Relaxed structures: BaAu2O2

One point defect at a time was put into BaAu2O2: O vacancy; H interstitial. The perfect cell has 30 atoms. Its lattice was held, and the atoms relaxed.

A neutral O vacancy in BaAu2O2 (I41/amd), 30-atom cell, relaxed in HSE06:
29
Lattice="4.1483 0 -5.3629 4.4385 0 5.1253 4.2934 -12.8852 -0.1188" pbc="T T T"
Ba 7.466 -9.647 -4.168
O 5.487 -3.012 -4.056
Au 8.476 -6.491 -2.882
Au 6.446 -4.229 -2.757
Au 4.344 -2.044 -2.693
Ba 9.472 -11.746 -1.571
O 7.523 -9.767 -1.547
Ba 5.329 -7.516 -1.5
O 7.405 -5.485 -1.497
O 3.136 -5.266 -1.425
O 3.186 -1.074 -1.335
Au 8.606 -8.639 -0.252
Au 6.355 -10.743 -0.197
Au 6.682 -2.038 -0.179
Au 8.345 -0.109 -0.225
Au 4.378 -4.29 -0.142
O 9.696 -7.516 1.028
O 9.469 -12.021 1.082
O 5.401 -7.516 1.102
Ba 7.487 -5.386 1.08
O 5.209 -11.647 1.175
O 5.598 -3.386 1.164
Ba 3.256 -1.074 1.222
Au 8.584 -10.804 2.432
Au 6.55 -8.542 2.42
Au 6.392 -0.103 2.498
O 7.696 -9.548 3.744
Ba 5.628 -3.287 3.783
Au 6.566 -6.394 5.053

A neutral O vacancy in BaAu2O2 (I41/amd), 30-atom cell, relaxed in PBEsol:
29
Lattice="4.0513 0 -5.3708 4.342 0 5.1386 4.1966 -12.5947 -0.1161" pbc="T T T"
Ba 7.209 -9.532 -4.148
O 5.226 -3.047 -4.076
Au 6.308 -4.121 -2.738
Au 4.199 -2.035 -2.656
Ba 9.265 -11.46 -1.57
O 7.243 -9.455 -1.543
Ba 5.209 -7.347 -1.47
O 3.174 -5.238 -1.43
O 7.384 -5.242 -1.448
O 3.115 -1.05 -1.26
Au 8.225 -0.133 -0.469
Au 6.45 -1.966 -0.42
Au 6.18 -10.544 -0.188
Au 8.355 -8.403 -0.217
Au 4.311 -4.149 -0.136
Au 2.137 -6.291 -0.045
O 9.39 -11.646 1.067
O 5.28 -7.347 1.083
O 9.48 -7.347 1.085
Ba 7.406 -5.162 1.105
O 5.16 -11.571 1.195
O 5.405 -3.123 1.189
Ba 3.185 -1.05 1.284
Au 6.349 -8.401 2.429
Au 8.384 -10.573 2.463
Au 4.286 -6.293 2.486
Au 6.298 -0.064 2.544
O 7.381 -9.452 3.811
Ba 5.496 -3.234 3.793

A neutral O vacancy in BaAu2O2 (I41/amd), 30-atom cell, relaxed in r2SCAN:
29
Lattice="4.0957 0 -5.4255 4.3894 0 5.1908 4.2425 -12.7324 -0.1174" pbc="T T T"
Ba 7.309 -9.608 -4.205
O 5.287 -3.091 -4.119
Au 6.36 -4.186 -2.783
Au 4.237 -2.069 -2.706
Ba 9.389 -11.585 -1.586
O 7.347 -9.554 -1.577
Ba 5.266 -7.427 -1.499
O 3.183 -5.3 -1.462
O 7.44 -5.313 -1.486
O 3.148 -1.061 -1.309
Au 8.308 -0.155 -0.287
Au 6.289 -10.638 -0.202
Au 8.46 -8.491 -0.241
Au 6.537 -1.967 -0.238
Au 2.146 -6.364 -0.067
Au 4.316 -4.216 -0.148
O 9.489 -11.763 1.077
O 5.338 -7.427 1.101
O 9.583 -7.427 1.074
Ba 7.465 -5.247 1.103
O 5.281 -11.665 1.201
O 5.4 -3.19 1.198
Ba 3.219 -1.061 1.261
Au 8.492 -10.668 2.47
Au 6.427 -8.483 2.45
Au 4.325 -6.371 2.508
Au 6.373 -0.053 2.547
O 7.485 -9.541 3.825
Ba 5.533 -3.269 3.833

A neutral H interstitial in BaAu2O2 (I41/amd), 30-atom cell, spin-polarized, relaxed in HSE06:
31
Lattice="4.1483 0 -5.3629 4.4385 0 5.1253 4.2934 -12.8852 -0.1188" pbc="T T T"
Ba 7.332 -9.638 -4.127
O 5.454 -3.003 -4.07
Au 6.438 -4.239 -2.813
Au 6.344 -12.717 -2.74
Au 4.296 -2.048 -2.716
Ba 9.393 -11.68 -1.472
O 7.414 -5.469 -1.541
H 7.156 -1.895 -1.479
O 7.341 -9.598 -1.447
Ba 5.491 -7.392 -1.45
O 3.242 -5.342 -1.417
O 3.11 -1.074 -1.402
Au 8.489 -0.134 -0.319
Au 6.232 -10.688 -0.153
Au 8.562 -8.581 -0.189
Au 2.233 -6.471 -0.074
Au 4.496 -4.428 -0.101
Au 6.198 -1.778 0.536
O 9.796 -11.456 1.133
O 9.803 -7.577 1.051
O 5.623 -7.374 1.136
Ba 7.704 -5.459 1.088
Ba 2.975 -0.863 1.123
O 5.122 -11.777 1.151
O 5.799 -3.764 1.261
Au 8.513 -10.722 2.495
Au 6.439 -8.633 2.483
Au 4.423 -6.436 2.472
O 3.792 -1.44 3.526
Ba 5.727 -3.341 3.746
O 7.216 -9.942 3.822

A neutral H interstitial in BaAu2O2 (I41/amd), 30-atom cell, spin-polarized, relaxed in PBEsol (doubtful):
31
Lattice="4.0513 0 -5.3708 4.342 0 5.1386 4.1966 -12.5947 -0.1161" pbc="T T T"
Ba 7.2 -9.415 -4.07
O 5.183 -3.118 -4.149
Au 8.296 -6.322 -2.88
Au 6.274 -4.169 -2.818
Au 6.2 -12.431 -2.675
Au 4.272 -2.013 -2.718
Ba 9.333 -11.393 -1.507
O 7.236 -9.426 -1.473
O 3.115 -5.28 -1.499
O 7.368 -5.203 -1.48
H 6.927 -1.828 -1.503
Ba 5.206 -7.311 -1.432
O 3.32 -0.85 -1.381
Au 8.314 -0.111 -0.331
Au 6.139 -10.498 -0.157
Au 8.356 -8.392 -0.155
Au 4.311 -4.311 -0.177
Au 2.125 -6.326 -0.07
Au 6.378 -1.761 0.647
O 9.356 -11.458 1.111
O 5.203 -7.435 1.106
O 9.525 -7.365 1.125
Ba 7.51 -5.246 1.073
Ba 3.028 -0.89 1.075
O 5.055 -11.532 1.204
O 5.467 -3.59 1.257
Au 8.358 -10.447 2.522
Au 6.3 -8.39 2.497
O 3.665 -1.356 3.476
Ba 5.495 -3.319 3.747
O 7.363 -9.377 3.907

A neutral H interstitial in BaAu2O2 (I41/amd), 30-atom cell, spin-polarized, relaxed in r2SCAN:
31
Lattice="4.0957 0 -5.4255 4.3894 0 5.1908 4.2425 -12.7324 -0.1174" pbc="T T T"
O 5.305 -3.088 -4.161
Ba 7.276 -9.506 -4.132
Au 8.405 -6.386 -2.903
Au 6.282 -12.566 -2.756
Au 6.344 -4.209 -2.829
Au 4.284 -2.038 -2.756
Ba 9.405 -11.544 -1.527
O 7.301 -9.527 -1.483
Ba 5.308 -7.367 -1.455
O 3.168 -5.318 -1.481
O 7.385 -5.33 -1.501
H 7.038 -1.827 -1.532
O 3.232 -0.951 -1.412
Au 8.382 -0.113 -0.286
Au 6.204 -10.599 -0.151
Au 8.448 -8.486 -0.172
Au 2.156 -6.392 -0.075
Au 4.366 -4.366 -0.128
Au 6.357 -1.808 0.591
O 9.556 -11.476 1.107
O 9.633 -7.451 1.108
O 5.359 -7.429 1.128
Ba 7.576 -5.337 1.097
Ba 3.062 -0.895 1.093
O 5.117 -11.648 1.21
O 5.547 -3.664 1.315
Au 8.456 -10.566 2.527
Au 6.373 -8.496 2.519
O 3.716 -1.346 3.524
Ba 5.582 -3.318 3.811
O 7.352 -9.599 3.92
